Crystal record: CaNi3Ti4O12 (Im-3)

The starting structure is that of CaCu3Ti4O12 (Im-3), with Cu replaced by Ni.

VASP relaxed the atoms and the lattice in PBE+U, with PBE PAW potentials (O, Ca_pv, Ti_pv, Ni_pv), a 520 eV cutoff, Gaussian smearing of 0.05 eV, U = 6.2 eV on Ni d and 4×4×4 k-points along the computed cell's own vectors. r2SCAN was run once at that geometry, with no U, from the same starting spins. The spins are collinear and spin–orbit coupling is left out, so no moment has an orbital part. An atom's moment is the part within a sphere round it, so the atoms' moments needn't add up to the cell's. In a test, such moments on V to Ni lay typically 0.2 to 0.4 μB from measured ordered moments. In a test, a search of spin orders like the one below ended with antiparallel spins for three in four known antiferromagnets, and with parallel ones for seven in eight ferromagnets.

Computing times, on virtual CPUs of a shared Intel Xeon server
Method | k-points | Work | Runs | Total CPU time
PBE+U (VASP) | 4×4×4 | 1 cell of 20 atoms, relaxed | 3 | 59 min
r2SCAN (VASP) | 4×4×4 | 1 cell of 20 atoms, fixed geometry | 1 | 17 min
A total includes any relaxation, mostly from another method's geometry, and further runs for band edges, spin states, other properties or references, whose cells and meshes can differ.

The PBE+U formation energy is against the pure elements, each relaxed by the same method but with no U on Ni. It includes the fitted corrections of Wang et al. (2021) that the Materials Project uses: −0.687 eV for each O and −2.541 eV for each Ni. In a test on known compounds, such values lay typically 0.05 eV per atom from measured enthalpies, and over 0.18 in one case of ten. It doesn't show whether the crystal is stable against other compounds.

The crystal is cubic, Im-3 (No. 204), with a = 7.481 Å. These and the sites are of the conventional cell, and the computed one has 20 atoms.

Element | Site | Position | Spin moment in PBE+U (μB) | Spin moment in r2SCAN (μB)
O | 24g | 0, 0.3015, 0.1837 | 0.03 | 0.05
Ca | 2a | 0, 0, 0 | 0.01 | 0.01
Ti | 8c | 1/4, 1/4, 1/4 | 0.04 | 0.04
Ni | 6b | 0, 0, 1/2 | 1.78 | 1.66

Property | Method and value
Net spin moment of the 20-atom cell | PBE+U gives 6.00 μB, r2SCAN gives 6.00 μB
Formation energy | PBE+U gives −2.785 eV/atom
Volume | PBE+U gives 10.47 Å³ per atom

In PBE+U the state given has parallel spins, and a gap at the computed k-points. Its spins started with sizes of 0.6 μB on Ti and 3 μB on Ni. The crystal was first relaxed from a start with parallel spins, and one other pattern of signs was then tried at that geometry. The first state is the one given. The other had antiparallel spins that don't cancel, with a net moment of 2.00 μB for this cell, and lay within 1 meV per atom of Ni of it, above or below. So small a difference leaves the true order open. The relaxation kept the symmetry of the atoms and their starting spins. Any distortions of under 0.02 Å were then averaged out.